Computed properties of C2H7ClN4O4Te (P-1)

This crystal was derived from C2H7ClN4O4S (P-1) by replacing S by Te.

Structure relaxed by HSE06+D3 in the program VASP. Relaxed separately: r2SCAN+D3(BJ) (our DFT code).

Computing times, on virtual CPUs of a shared AMD EPYC server
Method | k-points | One run
HSE06+D3 (VASP) | 3×2×2 | not given
r2SCAN+D3(BJ) (our DFT code) | 4×3×3 | 2.3 min on 1 CPU
mBJ (VASP) | 4×3×3 | not given
HISS (our DFT code) | 2×2×2 | 68 s on 2 CPUs
One run is the wall time to compute the 38-atom cell from scratch, at fixed geometry with those k-points, plus any analysis of its bands, orbitals and charges, which differs between methods. Semilocal runs correct the energies, forces and stresses of HSE06+D3 (VASP) for a coarse k-mesh, and a single run's time leaves them out.

Spin-orbit coupling is left out of the properties listed below, though the crystal holds Te. The formation energy's elemental references include diamond-cubic C. HSE06+D3 (VASP): In tests on layered crystals, this functional mostly had a layer's own lattice within 1%, but put the layers 2 to 3% too far apart. The HSE06+D3 k-mesh is coarse, which can put its gap about 0.05 eV off.

Band gap (eV): HSE06+D3 gives 3.29, r2SCAN+D3(BJ) gives 2.56
Formation energy (eV/atom): r2SCAN+D3(BJ) gives −0.211
Volume per atom (Å³): HSE06+D3 gives 11.70, r2SCAN+D3(BJ) gives 11.44

In HSE06+D3 the gap is indirect; the valence edge is mainly Te p. The machine-learned potential MACE-MPA-0+D3(BJ) disagrees on the formation energy, giving −0.354 eV/atom.

At 0 K, rVV10 in our DFT code finds no imaginary vibration at the zone centre.

data_C2H7ClN4O4Te
_symmetry_space_group_name_H-M 'P-1'
_symmetry_Int_Tables_number 2
_cell_length_a 5.734
_cell_length_b 8.293
_cell_length_c 10.053
_cell_angle_alpha 104.27
_cell_angle_beta 92.32
_cell_angle_gamma 105.01
loop_
_atom_site_label
_atom_site_fract_x
_atom_site_fract_y
_atom_site_fract_z
H1 0.007 0.4354 0.6702
H2 0.2001 0.3989 0.2477
H3 0.3898 0.4349 0.122
H4 0.299 0.1283 0.5753
H5 0.2781 0.3332 0.5757
H6 0.9502 0.0258 0.2869
H7 0.1577 0.9317 0.1982
C1 0.2141 0.6175 0.1848
C2 0.0468 0.2102 0.6902
N1 0.0469 0.6515 0.2738
N2 0.2772 0.4774 0.1892
N3 0.2147 0.2223 0.6038
N4 0.0276 0.9269 0.2646
O1 0.2715 0.5677 0.539
O2 0.878 0.2432 0.2969
O3 0.4637 0.2281 0.2786
O4 0.6327 0.1379 0.4533
Te1 0.3635 0.7555 0.0483
Cl1 0.673 0.2594 0.3717